Relaxed structures: MgZn3O4

One point defect at a time was put into MgZn3O4: Mg vacancy; Mg-on-Zn antisite; Cu interstitial. The perfect cell has 32 atoms. Its lattice was held, and the atoms relaxed.

A neutral Mg vacancy in MgZn3O4 (P-43m), 32-atom cell, spin-polarized, relaxed in PBE (VASP):
{"group": "I-43m", "cell": {"a": 9.241}, "sites": [["Mg", "6b", 0, 0, 0.5], ["O", "8c", 0.1371, 0.1371, 0.8629], ["O", "24g", 0.1233, 0.3759, 0.6241], ["Zn", "24g", 0.0019, 0.2483, 0.2483]]}

A neutral Mg-on-Zn antisite in MgZn3O4 (P-43m), 32-atom cell, relaxed in PBE (VASP):
{"group": "I-42m", "cell": {"a": 9.241, "c": 9.241}, "sites": [["Mg", "2b", 0, 0, 0.5], ["Mg", "8i", 0.2491, 0.2491, 0.001], ["O", "8i", 0.1253, 0.1253, 0.6215], ["O", "8i", 0.1255, 0.1255, 0.125], ["O", "16j", 0.1261, 0.3736, 0.8762], ["Zn", "2a", 0, 0, 0], ["Zn", "4c", 0, 0.5, 0], ["Zn", "16j", 0.0011, 0.2498, 0.749]]}

A neutral Cu interstitial in MgZn3O4 (P-43m), 32-atom cell, relaxed in PBE (VASP):
{"group": "Fmm2", "cell": {"a": 13.068, "b": 13.068, "c": 9.241}, "sites": [["Cu", "4a", 0, 0, 0.4033], ["Mg", "8c", 0, 0.2498, 0.2478], ["Mg", "8d", 0.2474, 0, 0.2491], ["O", "8c", 0, 0.1261, 0.87], ["O", "8c", 0, 0.1405, 0.3925], ["O", "8d", 0.1274, 0, 0.6281], ["O", "8d", 0.1375, 0, 0.1026], ["O", "16e", 0.1243, 0.246, 0.1279], ["O", "16e", 0.2471, 0.1245, 0.3684], ["Zn", "4a", 0, 0, 0.1558], ["Zn", "4a", 0, 0, 0.749], ["Zn", "8b", 0.25, 0.25, 0.2479], ["Zn", "16e", 0.1281, 0.1317, 0.9869], ["Zn", "16e", 0.133, 0.1295, 0.5083]]}
